Relaxed structures: Mg2CdZnO4

One point defect at a time was put into Mg2CdZnO4: O vacancy (site 2 of 8); Zn vacancy (site 1 of 2); Cd-on-Zn antisite (site 2 of 2). The perfect cell has 32 atoms. Its lattice was held, and the atoms relaxed.

A neutral O vacancy (site 2 of 8) in Mg2CdZnO4 (Cm), 32-atom cell, relaxed in r2SCAN:
31
Lattice="0 6.1589 0 0.4813 3.0794 -5.3615 -10.1232 -1.5397 0.0153" pbc="T T T"
Zn -9.621 4.618 -5.323
O -6.072 4.621 -5.114
O -6.076 7.697 -5.136
Mg -2.192 4.729 -4.756
Mg -2.192 7.589 -4.758
O -8.409 3.062 -4.286
O -8.41 6.177 -4.285
Cd -4.794 3.078 -4.018
Cd -4.799 6.161 -4.038
O -0.887 6.158 -3.725
Mg -7.326 1.54 -3.309
Mg -7.337 4.619 -3.324
O -3.509 1.539 -3.006
O -3.508 4.62 -3.006
Zn -9.821 3.056 -2.741
Zn -9.821 6.183 -2.74
Cd -1.901 3.08 -2.331
O -6.218 3.08 -2.248
O -6.205 6.159 -2.248
Cd -2.229 6.159 -1.94
O -8.745 4.62 -1.712
O -8.689 1.539 -1.642
Mg -4.958 1.556 -1.352
Mg -4.965 4.603 -1.355
Mg -7.592 0.007 -0.675
Mg -7.601 3.073 -0.675
O -1.092 1.488 -0.645
O -1.09 4.669 -0.646
O -3.773 3.08 -0.397
O -3.786 0.001 -0.316
Zn -10.012 4.62 0.012

A neutral O vacancy (site 2 of 8) in Mg2CdZnO4 (Cm), 32-atom cell, relaxed in PBE:
31
Lattice="0 6.2378 0 0.4904 3.1189 -5.4302 -10.2498 -1.5595 0.0212" pbc="T T T"
O -6.146 4.679 -5.176
O -6.149 7.796 -5.203
Mg -2.24 4.792 -4.811
Mg -2.239 7.684 -4.813
O -8.5 3.098 -4.339
O -8.499 6.257 -4.337
Cd -4.851 3.118 -4.066
Cd -4.861 6.24 -4.081
O -0.895 6.24 -3.757
Mg -7.411 1.559 -3.352
Mg -7.421 4.677 -3.369
O -3.543 1.562 -3.045
O -3.542 4.676 -3.045
Zn -9.932 3.101 -2.798
Zn -9.93 6.256 -2.796
Cd -1.908 3.119 -2.357
O -6.292 3.118 -2.273
O -6.279 6.238 -2.272
Cd -2.254 6.237 -1.955
O -8.794 1.557 -1.658
O -8.845 4.678 -1.734
Mg -5.017 1.578 -1.367
Mg -5.027 4.661 -1.368
Mg -7.682 0.008 -0.681
Mg -7.692 3.111 -0.681
O -1.126 1.501 -0.613
O -1.123 4.739 -0.612
O -3.834 3.119 -0.392
O -3.841 0.001 -0.321
Zn -10.24 1.559 0.022
Zn -10.135 4.68 0.002

A neutral Zn vacancy (site 1 of 2) in Mg2CdZnO4 (Cm), 32-atom cell, spin-polarized, relaxed in r2SCAN:
31
Lattice="0 6.1589 0 0.4813 3.0794 -5.3615 -10.1232 -1.5397 0.0153" pbc="T T T"
Zn -9.52 4.619 -5.305
O -6.007 4.622 -5.179
O -6.063 7.696 -5.154
Mg -2.024 4.608 -4.617
Mg -2.02 7.71 -4.621
O -8.356 3.175 -4.341
O -8.352 6.064 -4.34
Cd -4.801 3.078 -4.042
Cd -4.803 6.16 -4.025
O -0.904 6.161 -3.7
O -0.963 3.078 -3.633
Mg -7.43 1.542 -3.468
Mg -7.307 4.617 -3.366
O -3.506 1.517 -2.964
O -3.496 4.641 -2.963
Zn -9.741 3.083 -2.799
Zn -9.738 6.157 -2.807
O -6.16 3.084 -2.275
O -6.16 6.152 -2.266
Cd -2.323 3.078 -1.94
Cd -2.124 6.161 -1.852
O -8.705 1.538 -1.766
O -8.657 4.618 -1.844
Mg -5.057 1.535 -1.333
Mg -5.024 4.627 -1.318
O -1.133 1.679 -0.801
O -1.125 4.482 -0.806
Mg -7.713 -0.046 -0.724
Mg -7.705 3.122 -0.724
O -3.745 -0.009 -0.292
O -3.803 3.088 -0.301

A neutral Zn vacancy (site 1 of 2) in Mg2CdZnO4 (Cm), 32-atom cell, spin-polarized, relaxed in PBE:
31
Lattice="0 6.2378 0 0.4904 3.1189 -5.4302 -10.2498 -1.5595 0.0212" pbc="T T T"
Zn -9.643 4.677 -5.383
O -6.074 4.681 -5.251
O -6.139 7.797 -5.224
Mg -2.054 4.662 -4.658
Mg -2.051 7.808 -4.665
O -8.444 3.217 -4.401
O -8.437 6.143 -4.399
Cd -4.858 3.118 -4.09
Cd -4.863 6.239 -4.073
O -0.974 3.114 -3.663
O -0.921 6.237 -3.727
Mg -7.514 1.565 -3.518
Mg -7.394 4.676 -3.414
O -3.552 1.534 -2.998
O -3.538 4.702 -2.997
Zn -9.854 3.122 -2.85
Zn -9.85 6.24 -2.864
O -6.231 3.124 -2.307
O -6.226 6.23 -2.293
Cd -2.353 3.116 -1.951
O -8.749 4.679 -1.873
Cd -2.145 6.239 -1.858
O -8.803 1.559 -1.795
Mg -5.116 1.558 -1.349
Mg -5.081 4.685 -1.333
O -1.174 1.696 -0.779
O -1.162 4.54 -0.788
Mg -7.808 -0.046 -0.737
Mg -7.801 3.164 -0.736
O -3.794 -0.009 -0.286
O -3.87 3.13 -0.301

A neutral Cd-on-Zn antisite (site 2 of 2) in Mg2CdZnO4 (Cm), 32-atom cell, relaxed in r2SCAN:
32
Lattice="0 6.1589 0 0.4813 3.0794 -5.3615 -10.1232 -1.5397 0.0153" pbc="T T T"
Zn -9.563 1.539 -5.309
Zn -9.563 4.62 -5.308
O -6.043 4.628 -5.136
O -6.041 7.689 -5.136
Mg -2.11 4.618 -4.704
Mg -2.101 7.699 -4.695
O -8.336 3.079 -4.364
O -8.407 6.159 -4.302
Cd -4.798 3.082 -4.031
Cd -4.785 6.156 -4.031
O -0.946 3.027 -3.826
O -0.95 6.21 -3.826
Mg -7.311 1.533 -3.331
Mg -7.312 4.626 -3.329
O -3.55 1.543 -2.997
O -3.515 4.616 -3.012
Cd -9.877 3.08 -2.685
Zn -9.811 6.159 -2.668
O -6.211 3.082 -2.254
O -6.188 6.156 -2.255
Cd -2.267 3.069 -1.981
Cd -2.271 6.169 -1.98
O -8.647 1.483 -1.662
O -8.649 4.677 -1.662
Mg -4.999 1.54 -1.333
Mg -4.995 4.619 -1.328
O -0.987 1.539 -0.879
O -1.063 4.62 -0.801
Mg -7.575 0 -0.678
Mg -7.581 3.08 -0.675
O -3.791 0.005 -0.343
O -3.789 3.074 -0.348

A neutral Cd-on-Zn antisite (site 2 of 2) in Mg2CdZnO4 (Cm), 32-atom cell, relaxed in PBE:
32
Lattice="0 6.2378 0 0.4904 3.1189 -5.4302 -10.2498 -1.5595 0.0212" pbc="T T T"
Zn -9.682 1.558 -5.368
Zn -9.682 4.68 -5.367
O -6.116 4.688 -5.201
O -6.114 7.788 -5.201
Mg -2.139 4.677 -4.759
Mg -2.125 7.798 -4.752
O -8.432 3.119 -4.414
O -8.504 6.238 -4.352
Cd -4.856 3.121 -4.081
Cd -4.844 6.235 -4.081
O -0.964 3.07 -3.875
O -0.968 6.285 -3.875
Mg -7.399 1.553 -3.37
Mg -7.4 4.685 -3.368
O -3.596 1.563 -3.033
O -3.561 4.675 -3.048
Cd -9.998 3.119 -2.713
Zn -9.929 6.238 -2.691
O -6.286 3.121 -2.279
O -6.263 6.235 -2.28
Cd -2.3 3.108 -2.004
Cd -2.303 6.249 -2.004
O -8.746 1.503 -1.682
O -8.748 4.735 -1.682
Mg -5.058 1.559 -1.349
Mg -5.055 4.678 -1.344
O -0.998 1.559 -0.89
O -1.077 4.679 -0.809
Mg -7.669 0 -0.683
Mg -7.672 3.119 -0.681
O -3.838 3.113 -0.35
O -3.839 0.006 -0.345
